Computed properties of Mg8PbSi3 (Pm-3m)

This crystal was derived from Mg2Pb (Fm-3m) by replacing 75% of the Pb by Si in an ordered pattern.

The geometry is from PBEsol (VASP, 450 eV cutoff) under symmetry constraints.

Computing times, on virtual CPUs of a shared Intel Xeon server
Method | k-points | One run
PBEsol (VASP) | 4×4×4 | 60 s on 1 CPU
One run is the wall time to compute the 12-atom cell from scratch, at fixed geometry with those k-points, plus any analysis of its bands, orbitals and charges, which differs between methods.

The thermal expansion is from quasi-harmonic theory to first order, for the perfect crystal. Against 85 measured crystals, PBEsol's mean coefficient was typically 8% off in insulators and 12% in metals, mostly too low, and one time in ten a quarter off or more. The phonons were computed in supercells, with k-meshes of their own. The heat capacity is that of harmonic phonons and any free electrons at the static lattice, with the work of expansion. Against 97 measured crystals, PBEsol's heat capacity was typically 1.5% off, and one time in ten 5% or more.

data_Mg8PbSi3
_symmetry_space_group_name_H-M 'Pm-3m'
_symmetry_Int_Tables_number 221
_cell_length_a 6.447
_cell_length_b 6.447
_cell_length_c 6.447
_cell_angle_alpha 90
_cell_angle_beta 90
_cell_angle_gamma 90
loop_
_atom_site_label
_atom_site_fract_x
_atom_site_fract_y
_atom_site_fract_z
Mg1 0.2438 0.2438 0.2438
Si1 0 0 0.5
Pb1 0.5 0.5 0.5

At 0 K, PBEsol finds no imaginary vibration at the zone centre. Its PBEsol energy of mixing from Mg2Pb and Mg2Si in the Fm-3m structure is +19 meV/atom.

Method | Formation energy (eV/atom) | Volume per atom (Å³) | Mean linear thermal expansion coefficient at 300 K (10⁻⁶/K) | Heat capacity at constant pressure at 300 K (J/(K·mol of atoms))
PBEsol | −0.122 | 22.33 | 15.0 | 23.3

It has no band gap in PBEsol.